Relaxed structures: TaN

Biaxial strain was applied to TaN in the (0001) plane. Positive strain is tensile. The atoms and the rest of the lattice relaxed, so that the only stress is the imposed one.

TaN (P-6m2), -1.5% biaxial strain in the (0001) plane, relaxed in PBEsol (VASP):
{"group": "P-6m2", "cell": {"a": 2.882, "c": 2.89}, "sites": [["N", "1e", "2/3", "1/3", 0], ["Ta", "1b", 0, 0, 0.5]]}

TaN (P-6m2), -4.5% biaxial strain in the (0001) plane, relaxed in PBEsol (VASP):
{"group": "P-6m2", "cell": {"a": 2.794, "c": 2.929}, "sites": [["N", "1e", "2/3", "1/3", 0], ["Ta", "1b", 0, 0, 0.5]]}

TaN (P-6m2), -4.5% biaxial strain in the (0001) plane, other dimensions held, relaxed in PBEsol (VASP):
{"group": "P-6m2", "cell": {"a": 2.794, "c": 2.873}, "sites": [["N", "1e", "2/3", "1/3", 0], ["Ta", "1b", 0, 0, 0.5]]}
